Relaxed structures from a DFT study of interstitial K in Si2ON2 (Cmc21)

They can include metastable forms and reference structures, such as a clean host or a free molecule. Learned potentials proposed many of the starting structures, and made any amorphous part.

A periodic cell (KN32O16Si32, charge -1), relaxed in r2SCAN:
81
Lattice="8.8846 -5.5009 0 -8.8846 -5.5009 0 0 -5.5009 -9.712" pbc="T T T"
Si -2.85 -12.998 -9.674
Si 2.841 -12.968 -9.673
Si -7.314 -10.229 -9.694
Si -1.61 -10.231 -9.695
Si 1.556 -10.232 -9.689
Si 7.287 -10.233 -9.692
Si -2.881 -7.469 -9.674
Si 2.816 -7.497 -9.671
O -0.012 -15.419 -9.506
O -4.458 -12.673 -9.549
O 4.423 -12.648 -9.484
O -0.029 -9.916 -9.503
N -2.484 -14.486 -8.911
N 2.477 -14.487 -8.939
N -6.952 -11.732 -8.918
N -1.968 -11.732 -8.917
N 1.933 -11.726 -8.919
N 6.913 -11.727 -8.922
N -2.518 -8.989 -8.94
N 2.444 -8.984 -8.91
Si -6.028 -9.142 -7.252
Si -2.897 -9.141 -7.253
Si -1.554 -11.871 -7.245
Si 1.606 -11.902 -7.23
Si 2.836 -9.122 -7.243
Si 6.009 -9.122 -7.243
Si -1.644 -6.401 -7.233
Si 1.517 -6.368 -7.245
O -4.463 -9.566 -7.076
O 4.422 -9.348 -7.071
O 0.016 -12.216 -7.024
O -0.053 -6.714 -7.029
N -2.485 -13.112 -6.5
N -1.923 -10.358 -6.509
N 1.939 -10.372 -6.496
N 6.905 -10.373 -6.498
N -6.337 -7.634 -6.527
N -2.586 -7.633 -6.529
N 2.444 -7.611 -6.498
N 1.885 -4.859 -6.506
O -4.461 -6.102 -5.239
Si -5.623 -7.366 -4.905
Si -3.3 -7.365 -4.906
Si 1.614 -10.267 -4.814
Si -1.576 -10.171 -4.824
Si 2.842 -7.451 -4.838
Si 6.004 -7.452 -4.84
Si -1.653 -4.767 -4.816
Si 1.537 -4.67 -4.822
O 0.028 -9.997 -4.559
O 4.423 -7.146 -4.622
O -0.068 -4.494 -4.566
N -1.988 -11.705 -4.081
N 2.067 -11.747 -4.051
N 2.467 -8.955 -4.069
N 6.378 -8.956 -4.07
N -6.456 -8.935 -4.087
N -2.471 -8.935 -4.091
N -2.103 -6.247 -4.053
N 1.949 -6.204 -4.079
Si -2.867 -9.106 -2.458
Si 2.825 -3.604 -2.454
Si 2.815 -9.058 -2.402
Si -7.355 -6.391 -2.447
Si -1.569 -6.392 -2.447
Si 1.571 -6.337 -2.418
Si 7.273 -6.337 -2.42
K -4.463 -6.151 -2.401
Si -2.853 -3.557 -2.403
O -0.037 -12.137 -2.193
O -4.463 -9.321 -2.169
O -0.003 -6.642 -2.193
O 4.423 -9.251 -2.144
N 1.995 -10.388 -1.652
N -2.03 -4.886 -1.654
N -2.009 -10.363 -1.64
N -6.487 -7.632 -1.619
N -2.438 -7.633 -1.623
N 2.419 -7.596 -1.624
N 6.427 -7.597 -1.625
N 1.968 -4.862 -1.638

A periodic cell (KN64O32Si64, charge -3), relaxed in r2SCAN:
161
Lattice="-8.8846 0 9.712 8.8846 0 9.712 -8.8846 11.0019 0" pbc="T T T"
N -6.392 7.559 0.747
Si -3.448 2.665 2.018
K -0.178 2.159 2.407
Si -6.018 7.389 2.411
Si -7.307 10.121 2.406
O -8.867 9.77 2.558
O -4.443 7.123 2.675
N -1.907 0.57 3.247
N 1.955 0.642 3.181
N -2.371 3.469 3.217
N -6.925 6.143 3.166
N -6.381 8.903 3.184
Si -1.6 0.766 4.831
Si -5.996 3.55 4.844
Si -2.819 3.538 4.839
Si -7.29 6.288 4.835
Si -11.725 9.072 4.849
Si 1.573 0.793 4.874
Si -1.579 6.331 4.864
Si -6.015 9.05 4.855
O 0.006 1.134 5.111
O -4.413 3.856 5.071
O -8.858 6.629 5.087
O -4.447 9.392 5.108
N -6.374 2.048 5.62
N 2.494 2.047 5.582
N -2.46 2.051 5.639
N -6.909 4.798 5.62
N -1.948 4.824 5.624
N -6.371 7.537 5.604
N -2.493 7.577 5.624
N -6.942 10.286 5.617
N -10.832 10.288 5.668
Si -6.002 1.911 7.281
Si -2.85 1.916 7.287
Si 2.891 1.924 7.279
Si 1.593 4.645 7.276
Si -7.329 4.657 7.278
Si -1.562 4.669 7.284
Si -11.732 7.418 7.28
Si -6.008 7.405 7.28
Si -2.859 7.421 7.294
Si -10.447 10.163 7.311
Si -7.302 10.178 7.302
Si -1.583 10.19 7.294
O 4.442 1.47 7.367
O -8.898 4.342 7.513
O 0.005 4.344 7.518
O -4.434 7.079 7.53
O -4.43 1.609 7.553
O -8.871 9.845 7.556
N -6.913 0.656 8.024
N 1.95 0.682 8.037
N -6.399 3.415 8.045
N -2.496 3.433 8.048
N 2.535 3.431 7.962
N -10.798 6.199 8.021
N -6.935 6.166 8.034
N -1.927 6.181 8.041
N 1.938 6.178 8.005
N -6.378 8.916 8.031
N -2.496 8.928 8.038
N -1.944 0.674 8.06
N -11.361 8.922 8.057
O 4.436 5.043 9.394
Si 3.335 3.681 9.574
Si -7.312 0.779 9.682
Si -1.556 0.825 9.721
Si 7.222 0.845 9.728
Si 1.612 0.879 9.728
Si -6.033 3.564 9.714
Si -2.869 3.57 9.716
Si 5.519 3.717 9.695
Si 1.648 6.242 9.706
Si -10.482 6.301 9.712
Si -7.33 6.335 9.7
Si -1.528 6.312 9.71
Si -14.885 9.048 9.698
Si -11.739 9.072 9.717
Si -6.016 9.076 9.707
Si -2.85 9.069 9.72
O -8.891 1.047 9.88
O 0.006 1.133 9.95
O -8.889 6.678 9.93
O -13.316 9.393 9.937
O -4.455 3.857 9.967
O 0.051 6.572 9.95
O -4.438 9.348 9.95
N 6.415 2.106 10.431
N 2.041 4.755 10.437
N -6.95 10.307 10.45
N -6.433 2.054 10.477
N -2.491 2.064 10.474
N 2.484 2.086 10.48
N -10.83 4.828 10.454
N -6.938 4.823 10.464
N -1.957 4.813 10.466
N -2.458 7.549 10.458
N -11.355 7.593 10.48
N -6.383 7.559 10.458
N -15.768 10.309 10.461
N -10.835 10.328 10.48
N -1.949 10.296 10.461
Si -5.997 1.896 12.141
Si -2.842 1.924 12.148
Si 2.844 1.923 12.11
Si 1.613 4.622 12.068
Si -7.286 4.736 12.142
Si -1.549 4.66 12.132
Si -10.499 4.772 12.106
Si -5.976 7.44 12.123
Si -2.829 7.405 12.131
Si -11.763 7.452 12.134
Si -10.448 10.174 12.146
Si -7.308 10.175 12.124
Si -1.591 10.185 12.159
O 0.019 4.341 12.33
O -4.411 7.081 12.342
O -4.426 1.598 12.376
O -8.876 4.577 12.403
O -8.881 9.815 12.382
O 4.405 1.596 12.495
N -1.917 0.687 12.901
N 1.919 0.665 12.897
N -6.441 3.408 12.879
N -2.485 3.43 12.894
N 2.436 3.398 12.931
N -10.848 6.249 12.917
N -6.871 6.205 12.904
N -1.921 6.161 12.891
N -6.363 8.938 12.879
N -2.466 8.881 12.9
N -11.405 8.963 12.9
Si -1.567 0.835 14.586
Si 1.582 0.816 14.561
Si -6.033 3.562 14.566
Si -2.861 3.577 14.577
Si -7.309 6.333 14.563
Si -1.554 6.316 14.568
Si -11.754 9.083 14.577
Si -5.995 9.074 14.555
O -4.452 3.895 14.747
O 0.011 1.133 14.838
O -8.883 6.666 14.791
O -4.425 9.382 14.799
N -2.486 2.073 15.318
N -6.963 4.814 15.29
N -1.936 4.819 15.315
N -6.39 7.573 15.312
N -2.469 7.561 15.318
N -10.828 10.319 15.324
N -6.931 10.303 15.315
Si -2.891 1.952 17.019
Si -1.617 4.649 17.019
Si -6.012 7.408 16.984
Si -7.31 10.152 16.982
O -4.431 7.168 17.167
O -8.886 9.847 17.221
N -1.958 0.683 17.742
N -2.581 3.462 17.714
N -6.391 8.919 17.743

A periodic cell (KN32O16Si32, charge -2, atomic moments summing to 0.3 μB), relaxed in r2SCAN:
81
Lattice="8.8846 -5.5009 0 -8.8846 -5.5009 0 0 -5.5009 -9.712" pbc="T T T"
Si -1.587 -10.164 -9.708
Si 1.596 -10.136 -9.689
O -0.014 -15.374 -9.512
O -4.432 -12.59 -9.452
O 4.418 -12.604 -9.521
O -0.004 -9.838 -9.493
N -2.5 -14.417 -8.985
N 2.457 -14.369 -8.968
N -1.944 -11.678 -8.955
N 6.882 -11.667 -9.002
N -6.886 -11.617 -8.977
N 1.957 -11.639 -8.93
N -2.507 -8.917 -8.946
N 2.473 -8.87 -8.92
Si -1.578 -11.816 -7.293
Si 1.586 -11.791 -7.279
Si -6.095 -9.058 -7.275
Si -2.912 -9.051 -7.282
Si 6.054 -9.084 -7.296
Si 2.884 -9.016 -7.267
O 0.001 -6.742 -7.278
Si -1.58 -6.299 -7.338
Si 1.574 -6.249 -7.308
O -4.49 -9.352 -7.054
O 0.003 -12.054 -7.038
O 4.458 -9.346 -7.049
N 6.978 -10.315 -6.583
N -2.452 -13.076 -6.544
N 2.468 -13.037 -6.523
N -7.046 -10.261 -6.544
N -1.996 -10.313 -6.532
N 1.975 -10.28 -6.522
N -2.48 -7.55 -6.525
N 2.492 -7.507 -6.52
Si -1.613 -10.229 -4.864
K 0.014 -7.639 -4.874
Si 6.108 -7.521 -4.859
Si -2.904 -7.369 -4.851
Si -1.144 -4.671 -4.923
Si 1.625 -10.204 -4.85
Si -6.083 -7.489 -4.842
Si 2.926 -7.347 -4.846
Si 1.098 -4.631 -4.797
O 0.001 -10.045 -4.653
O -4.488 -7.21 -4.627
O 4.521 -7.241 -4.631
N -1.981 -11.7 -4.095
N 2.016 -11.664 -4.078
N 6.588 -8.975 -4.109
N -6.569 -8.924 -4.084
N -2.42 -8.902 -4.125
N 2.423 -8.875 -4.124
N -1.976 -6.154 -4.105
N 2.01 -6.131 -4.137
O 0.201 -4.873 -3.19
Si -2.871 -9.04 -2.459
Si -1.52 -6.28 -2.451
Si 1.347 -6.107 -2.523
Si -2.829 -3.598 -2.487
Si 2.828 -3.568 -2.459
Si 2.843 -8.965 -2.444
Si -7.28 -6.291 -2.419
Si 7.312 -6.328 -2.433
O -4.451 -9.356 -2.329
O 4.44 -9.309 -2.317
O 0.017 -12.09 -2.2
O -0.049 -6.947 -2.06
N -1.975 -10.31 -1.701
N 1.972 -10.269 -1.689
N 6.422 -7.59 -1.683
N -6.38 -7.543 -1.663
N -2.534 -7.539 -1.701
N 2.435 -7.477 -1.715
N -2.032 -4.846 -1.621
N 2.078 -4.815 -1.571
Si 2.822 -7.37 -0.065
Si -2.865 -7.407 -0.033
Si 7.29 -4.663 -0.031
Si -7.305 -4.623 -0.022
Si -2.896 -1.926 -0.033
Si 2.877 -1.887 0

A periodic cell (KN32O16Si32, charge +1), relaxed in HSE06:
81
Lattice="8.8846 -5.5009 0 -8.8846 -5.5009 0 0 -5.5009 -9.712" pbc="T T T"
K 0.001 -13.12 -9.697
O -0.002 -15.509 -9.479
O -4.474 -12.623 -9.497
O 4.475 -12.631 -9.486
O 0.001 -9.98 -9.503
N -2.442 -14.403 -8.967
N 2.436 -14.402 -8.967
N -2.461 -8.916 -8.953
N 2.465 -8.915 -8.954
N -6.905 -11.686 -8.94
N -2.029 -11.652 -8.947
N 2.032 -11.652 -8.946
N 6.905 -11.686 -8.942
Si -1.604 -11.789 -7.277
Si 1.605 -11.788 -7.277
Si -6.032 -9.063 -7.292
Si -2.877 -9.058 -7.29
Si 2.876 -9.057 -7.289
Si 6.031 -9.063 -7.291
Si -1.573 -6.325 -7.279
Si 1.572 -6.324 -7.278
O 0.001 -12.112 -7.172
O -4.455 -9.381 -7.097
O 4.454 -9.38 -7.092
O 0 -6.655 -7.054
N -2.478 -13.059 -6.529
N 2.479 -13.058 -6.528
N -6.953 -10.303 -6.542
N -1.958 -10.295 -6.52
N 1.957 -10.294 -6.519
N 6.952 -10.304 -6.543
N -2.509 -7.557 -6.53
N 2.507 -7.556 -6.529
Si -1.572 -10.145 -4.852
Si 1.572 -10.143 -4.851
Si -6.022 -7.402 -4.859
Si -2.886 -7.406 -4.865
Si 2.887 -7.405 -4.865
Si 6.023 -7.404 -4.86
Si -1.571 -4.649 -4.871
Si 1.572 -4.647 -4.869
O 0 -9.822 -4.618
O -4.453 -7.083 -4.616
O 4.454 -7.085 -4.616
O 0 -4.345 -4.61
N -1.939 -11.661 -4.111
N 1.938 -11.66 -4.109
N -6.39 -8.911 -4.109
N -2.496 -8.906 -4.097
N 2.494 -8.904 -4.096
N 6.389 -8.913 -4.11
N -1.973 -6.153 -4.124
N 1.977 -6.151 -4.122
Si -1.593 -6.286 -2.471
Si 1.597 -6.286 -2.47
Si -2.864 -9.058 -2.431
Si 2.863 -9.06 -2.431
Si -7.32 -6.315 -2.443
Si 7.316 -6.316 -2.444
Si -2.877 -3.554 -2.443
Si 2.876 -3.551 -2.442
O 0.002 -6.579 -2.269
O -0.002 -12.126 -2.188
O 4.435 -9.351 -2.176
O -4.436 -9.34 -2.174
N -1.959 -10.314 -1.676
N 1.953 -10.312 -1.676
N -6.413 -7.559 -1.681
N -2.446 -7.555 -1.662
N 2.453 -7.554 -1.662
N 6.406 -7.56 -1.683
N -1.97 -4.805 -1.682
N 1.975 -4.805 -1.681
Si -2.921 -7.409 -0.012
Si 2.922 -7.41 -0.01
Si -7.284 -4.721 -0.004
Si -1.597 -4.664 -0.013
Si 1.6 -4.664 -0.012
Si 7.28 -4.721 -0.006
Si -2.841 -1.931 -0.014
Si 2.842 -1.929 -0.014

A periodic cell (KN32O16Si32, net moment 1 μB), relaxed in HSE06:
81
Lattice="8.8846 -5.5009 0 -8.8846 -5.5009 0 0 -5.5009 -9.712" pbc="T T T"
O -4.429 -12.555 -9.711
Si -7.302 -10.22 -9.709
Si -1.559 -10.218 -9.709
O 0.008 -15.417 -9.47
O 4.454 -12.655 -9.482
O 0.015 -9.913 -9.472
N -2.532 -14.482 -8.99
N 2.495 -14.461 -8.961
N 1.97 -11.711 -8.971
N 6.935 -11.71 -8.972
N -2.473 -8.959 -8.96
N 2.556 -8.982 -8.993
N -6.886 -11.727 -8.942
N -1.974 -11.726 -8.944
Si -1.527 -11.883 -7.284
Si 1.601 -11.793 -7.295
K -4.431 -11.637 -7.325
Si 3.051 -9.098 -7.313
Si 5.86 -9.1 -7.31
Si -6.041 -9.03 -7.286
Si -2.822 -9.03 -7.285
Si 1.551 -6.384 -7.282
Si -1.577 -6.293 -7.296
O 0.034 -12.148 -7.062
O -0.01 -6.649 -7.062
O -4.431 -9.224 -7.048
O 4.455 -9.838 -6.803
N 1.941 -10.288 -6.572
N 6.97 -10.288 -6.571
N -2.433 -13.125 -6.507
N 2.466 -13.06 -6.52
N -6.865 -10.364 -6.545
N -1.997 -10.364 -6.544
N -2.444 -7.558 -6.521
N 2.455 -7.626 -6.504
Si -1.581 -10.199 -4.872
Si 1.573 -10.189 -4.905
Si -6.006 -7.424 -4.859
Si -2.855 -7.425 -4.86
Si -1.549 -4.686 -4.904
Si 1.604 -4.699 -4.872
Si 2.854 -7.477 -4.847
Si 6.054 -7.477 -4.849
O -0.008 -9.887 -4.656
O 4.454 -7.16 -4.701
O 0.032 -4.386 -4.654
O -4.43 -7.117 -4.623
N -1.963 -11.699 -4.102
N 1.947 -11.69 -4.114
N -6.366 -8.952 -4.125
N -2.495 -8.952 -4.124
N 2.479 -8.967 -4.09
N 6.428 -8.966 -4.089
N -1.925 -6.188 -4.117
N 1.987 -6.198 -4.101
Si -1.541 -6.351 -2.452
Si 2.876 -3.606 -2.451
Si -2.852 -9.107 -2.45
Si 2.876 -9.124 -2.429
Si -7.32 -6.353 -2.45
Si 1.601 -6.357 -2.436
Si 7.308 -6.357 -2.437
Si -2.854 -3.623 -2.429
O -0.006 -12.169 -2.209
O -4.431 -9.392 -2.202
O 4.453 -9.438 -2.203
O 0.029 -6.666 -2.209
N -1.946 -10.356 -1.686
N 1.96 -10.363 -1.665
N -6.437 -7.618 -1.7
N -2.423 -7.617 -1.702
N 2.511 -7.609 -1.681
N 6.396 -7.609 -1.682
N -1.937 -4.862 -1.665
N 1.971 -4.855 -1.687
Si -2.856 -7.48 -0.05
Si 2.88 -7.452 -0.013
Si 1.598 -4.704 -0.013
Si 7.31 -4.702 -0.012
Si -2.858 -1.951 -0.014
Si 2.881 -1.979 -0.048

A periodic cell (KN32O16Si32, charge -1), relaxed in HSE06:
81
Lattice="8.8846 -5.5009 0 -8.8846 -5.5009 0 0 -5.5009 -9.712" pbc="T T T"
Si -7.331 -10.203 -9.693
Si -1.533 -10.204 -9.694
Si 1.634 -10.172 -9.697
Si 7.273 -10.17 -9.695
O -4.432 -12.558 -9.611
O -0.019 -15.383 -9.471
O 4.457 -12.721 -9.52
O 0.041 -9.891 -9.472
N -2.552 -14.447 -8.973
N 1.985 -11.693 -8.962
N 6.931 -11.694 -8.961
N 2.567 -8.944 -8.974
N 2.467 -14.445 -8.949
N -6.922 -11.711 -8.936
N -1.945 -11.71 -8.937
N -2.44 -8.943 -8.947
O 4.446 -10.468 -7.661
Si -1.508 -11.901 -7.265
Si 1.659 -11.774 -7.277
Si 5.612 -9.255 -7.34
Si 3.285 -9.249 -7.34
Si -6.041 -9.043 -7.282
Si -2.814 -9.045 -7.281
Si 1.531 -6.397 -7.263
Si -1.635 -6.269 -7.275
K -4.429 -11.693 -7.244
O 0.076 -12.057 -7.055
O -4.428 -9.253 -7.081
O -0.052 -6.539 -7.036
N -2.389 -13.136 -6.513
N 2.471 -13.078 -6.505
N -6.86 -10.362 -6.533
N -1.99 -10.361 -6.532
N 2.075 -10.305 -6.518
N 6.824 -10.305 -6.516
N -2.443 -7.577 -6.507
N 2.411 -7.638 -6.515
Si -1.566 -10.198 -4.867
Si 1.609 -10.169 -4.895
Si 2.846 -7.468 -4.886
Si 6.062 -7.469 -4.886
Si -1.586 -4.666 -4.896
Si 1.59 -4.697 -4.87
Si -6.01 -7.424 -4.848
Si -2.848 -7.423 -4.85
O 0.015 -9.888 -4.677
O 4.454 -7.142 -4.709
O 0.009 -4.382 -4.686
O -4.429 -7.134 -4.613
N -1.963 -11.691 -4.091
N 1.967 -11.675 -4.096
N -6.395 -8.94 -4.107
N -2.467 -8.94 -4.106
N 2.496 -8.945 -4.072
N 6.412 -8.945 -4.069
N -1.94 -6.173 -4.097
N 1.983 -6.19 -4.092
Si -2.849 -9.091 -2.437
Si 2.875 -9.098 -2.413
Si -7.31 -6.33 -2.437
Si -1.55 -6.33 -2.437
Si 1.597 -6.337 -2.428
Si 7.311 -6.334 -2.429
Si -2.852 -3.597 -2.411
Si 2.872 -3.59 -2.437
O 0.002 -12.145 -2.204
O -4.431 -9.38 -2.219
O 4.454 -9.411 -2.174
O 0.021 -6.646 -2.201
N -1.949 -10.336 -1.671
N -6.416 -7.59 -1.689
N -2.448 -7.589 -1.691
N 2.493 -7.591 -1.666
N 6.417 -7.591 -1.668
N -1.932 -4.84 -1.65
N 1.972 -4.836 -1.673
N 1.956 -10.34 -1.65
Si -2.845 -7.461 -0.025
Si 2.876 -7.442 -0.001
Si 2.865 -1.959 -0.024
Si -2.846 -1.942 -0.003

A periodic cell (KN32O16Si32, charge -2, net moment 1 μB), relaxed in HSE06:
81
Lattice="8.8846 -5.5009 0 -8.8846 -5.5009 0 0 -5.5009 -9.712" pbc="T T T"
Si -7.302 -10.221 -9.709
O 0.038 -9.979 -9.668
O -0.006 -15.371 -9.568
O 4.499 -12.696 -9.52
O -4.439 -12.261 -9.242
N 2.481 -14.441 -8.957
N -1.943 -11.798 -9.042
N -6.923 -11.725 -8.999
N 6.976 -11.703 -9.017
N -2.409 -8.98 -9.011
N -2.46 -14.443 -8.944
N 2.034 -11.691 -8.931
N 2.331 -8.881 -8.854
Si -1.574 -11.894 -7.384
Si 1.593 -11.861 -7.28
Si -5.986 -9.089 -7.299
Si -2.815 -9.11 -7.345
Si 2.845 -9.088 -7.27
Si 6.017 -9.107 -7.317
Si 1.63 -6.352 -7.342
Si -1.526 -6.347 -7.35
O 0.011 -12.175 -7.105
O -4.398 -9.358 -7.112
O 4.435 -9.407 -7.071
O 0.044 -6.618 -7.065
N -1.932 -10.381 -6.601
N 6.935 -10.364 -6.565
N -2.414 -7.607 -6.602
N -2.462 -13.117 -6.545
N 2.475 -13.112 -6.514
N -6.84 -10.366 -6.546
N 1.961 -10.357 -6.51
N 2.502 -7.585 -6.503
Si -1.595 -10.192 -4.92
Si 1.564 -10.201 -4.857
Si 6.062 -7.471 -4.886
Si -2.851 -7.446 -4.933
Si 2.891 -7.448 -4.853
Si -1.512 -4.746 -4.916
Si 1.716 -4.677 -4.872
Si -5.968 -7.45 -4.837
O -4.405 -6.986 -4.833
O -0.016 -9.886 -4.657
O 0.08 -4.421 -4.721
O 4.483 -7.239 -4.615
N -2.542 -8.964 -4.22
N -1.953 -11.699 -4.143
N 1.968 -11.691 -4.097
N 6.5 -8.974 -4.122
N -6.298 -8.945 -4.08
N 2.456 -8.937 -4.099
N -1.885 -6.238 -4.149
N 2.046 -6.176 -4.089
Si -3.234 -9.097 -2.579
Si -1.559 -6.411 -2.454
Si 7.245 -6.229 -2.454
Si -2.866 -3.616 -2.472
Si 2.861 -9.063 -2.439
Si -7.274 -6.28 -2.415
Si 1.7 -6.252 -2.408
K 0.158 -3.374 -2.406
O 4.446 -9.372 -2.27
Si 3.424 -3.488 -2.337
O -0.027 -11.924 -2.235
O 0.075 -6.477 -2.235
N -2.117 -10.291 -1.701
N 1.988 -10.29 -1.667
N -6.46 -7.554 -1.689
N -2.5 -7.625 -1.747
N 2.511 -7.573 -1.665
N 6.476 -7.616 -1.722
N -1.985 -4.878 -1.72
N 2.219 -4.807 -1.635
O 4.271 -3.215 -0.715
Si -3.104 -7.561 -0.119
Si 7.281 -4.653 -0.073
Si 3.053 -2.034 -0.064
Si 2.903 -7.449 0.001
Si -1.569 -4.805 -0.042
Si 1.678 -4.689 -0.006
Si -2.802 -1.968 -0.044

A periodic cell (KN32O16Si32, charge -3), relaxed in HSE06:
81
Lattice="8.8846 -5.5009 0 -8.8846 -5.5009 0 0 -5.5009 -9.712" pbc="T T T"
Si 2.895 -12.951 -9.675
Si -7.313 -10.2 -9.662
Si 1.689 -10.217 -9.71
O -0.033 -15.36 -9.553
O 0.036 -9.987 -9.621
O 4.503 -12.707 -9.513
O -4.467 -12.241 -9.189
N -1.949 -11.824 -9.064
N -2.521 -14.466 -8.974
N -6.939 -11.714 -8.975
N 6.985 -11.719 -9.049
N -2.42 -9.007 -9.044
N 2.469 -14.433 -8.898
N 2.05 -11.702 -8.872
N 2.372 -8.905 -8.846
Si -1.557 -11.918 -7.408
Si -2.801 -9.129 -7.371
Si -1.501 -6.351 -7.384
Si 5.997 -9.117 -7.332
Si 1.654 -6.342 -7.32
Si 1.631 -11.903 -7.206
Si 2.833 -9.104 -7.249
Si -5.98 -9.047 -7.222
O 0.02 -12.192 -7.099
O -4.379 -9.349 -7.107
O 0.062 -6.575 -7.066
O 4.427 -9.401 -7.042
N -2.306 -7.654 -6.65
N -2.457 -13.133 -6.56
N -1.929 -10.406 -6.623
N 6.917 -10.379 -6.594
N -6.809 -10.379 -6.518
N 1.957 -10.362 -6.48
N 2.483 -7.601 -6.486
N -6.389 -7.615 -6.405
O -4.301 -6.852 -5.156
Si -2.809 -7.422 -5.01
Si -1.59 -10.196 -4.948
Si 6.041 -7.479 -4.907
Si -1.53 -4.749 -4.942
Si 1.683 -4.715 -4.86
Si 1.574 -10.225 -4.828
Si 2.864 -7.462 -4.835
O 0.051 -4.427 -4.756
O -0.019 -9.906 -4.654
Si -5.758 -7.44 -4.586
O 4.466 -7.235 -4.628
N -2.513 -8.938 -4.258
N -1.993 -11.692 -4.158
N -1.86 -6.241 -4.171
N -6.375 -8.992 -4.079
N 6.476 -8.981 -4.14
N 2.452 -8.947 -4.072
N 2.008 -6.214 -4.07
N 1.992 -11.671 -4.04
Si -3.172 -9.09 -2.608
Si -5.406 -8.625 -2.549
Si -1.544 -6.422 -2.479
Si 7.224 -6.245 -2.476
Si -2.871 -3.635 -2.485
Si 2.855 -9.071 -2.413
Si -7.303 -6.252 -2.384
Si 1.697 -6.258 -2.367
K 0.19 -3.391 -2.417
O -0.061 -11.914 -2.253
O 4.444 -9.402 -2.261
O 0.065 -6.55 -2.227
N -2.502 -7.627 -1.776
N -2.133 -10.306 -1.721
N 6.455 -7.626 -1.741
N -1.968 -4.888 -1.741
N 1.964 -10.27 -1.621
N -6.599 -7.554 -1.608
N 2.517 -7.59 -1.633
N 2.186 -4.854 -1.595
O -4.601 -8.544 -0.802
Si -3.187 -7.575 -0.156
Si -1.556 -4.831 -0.054
Si 7.262 -4.657 -0.088
Si -2.808 -1.989 -0.057
Si 3.019 -2.021 -0.044

A periodic cell (KN32O16Si32, net moment 1 μB), relaxed in HSE06:
81
Lattice="8.8846 -5.5009 0 -8.8846 -5.5009 0 0 -5.5009 -9.712" pbc="T T T"
Si -3.151 -12.924 -9.703
Si 3.074 -7.423 -9.669
O -0.012 -15.523 -9.465
O 4.461 -12.642 -9.508
O 0 -9.953 -9.512
N -2.476 -14.421 -8.973
N 2.419 -14.404 -8.976
N -6.905 -11.715 -8.981
N -2.042 -11.671 -8.995
N 2.011 -11.647 -8.958
N -2.47 -8.921 -8.965
N 2.514 -8.925 -8.955
N 6.893 -11.694 -8.95
O -4.471 -12.482 -8.757
Si -1.635 -11.799 -7.326
Si 1.582 -11.786 -7.29
Si -6.045 -9.061 -7.304
Si -2.879 -9.062 -7.302
Si 2.893 -9.058 -7.289
Si 6.019 -9.063 -7.302
Si -1.566 -6.323 -7.292
Si 1.59 -6.334 -7.317
O -0.02 -12.096 -7.194
O -4.463 -9.339 -7.098
O 0.008 -6.643 -7.09
O 4.456 -9.404 -7.021
N -6.942 -10.314 -6.55
N 6.951 -10.307 -6.553
N -2.458 -13.072 -6.527
N 2.45 -13.061 -6.535
N -1.979 -10.311 -6.534
N 1.96 -10.3 -6.527
N -2.485 -7.565 -6.54
N 2.477 -7.571 -6.519
Si -1.573 -10.155 -4.871
Si 1.579 -10.151 -4.857
Si -6.026 -7.402 -4.869
Si -2.872 -7.413 -4.877
Si 2.881 -7.402 -4.87
Si 6.029 -7.405 -4.87
Si -1.573 -4.651 -4.883
Si 1.578 -4.644 -4.879
O -4.447 -7.102 -4.657
O 0.003 -9.841 -4.645
O 4.455 -7.091 -4.632
O 0.001 -4.348 -4.632
N -1.933 -11.665 -4.112
N 1.961 -11.654 -4.1
N -6.404 -8.899 -4.107
N -2.471 -8.906 -4.111
N 2.486 -8.901 -4.099
N 6.392 -8.914 -4.116
N -1.976 -6.15 -4.134
N 1.983 -6.141 -4.122
Si -1.612 -6.297 -2.471
Si 1.595 -6.262 -2.468
Si 2.853 -9.05 -2.433
Si -2.85 -9.049 -2.438
Si -7.28 -6.33 -2.422
Si 7.339 -6.315 -2.445
Si -2.874 -3.551 -2.45
Si 2.906 -3.532 -2.439
O -4.416 -9.424 -2.269
O -0.001 -6.55 -2.283
O 0.024 -12.145 -2.2
O 4.431 -9.331 -2.186
N -1.932 -10.308 -1.686
N 1.946 -10.302 -1.68
N -2.462 -7.551 -1.667
N 6.413 -7.556 -1.692
N -6.31 -7.529 -1.663
N 2.44 -7.544 -1.669
N -1.977 -4.803 -1.695
N 1.977 -4.779 -1.687
K -0.06 -7.624 -0.017
Si 2.899 -7.408 -0.014
Si -7.293 -4.745 -0.004
Si -1.603 -4.683 -0.021
Si 7.261 -4.715 -0.004
Si 1.605 -4.634 -0.016
Si -2.849 -1.936 -0.025
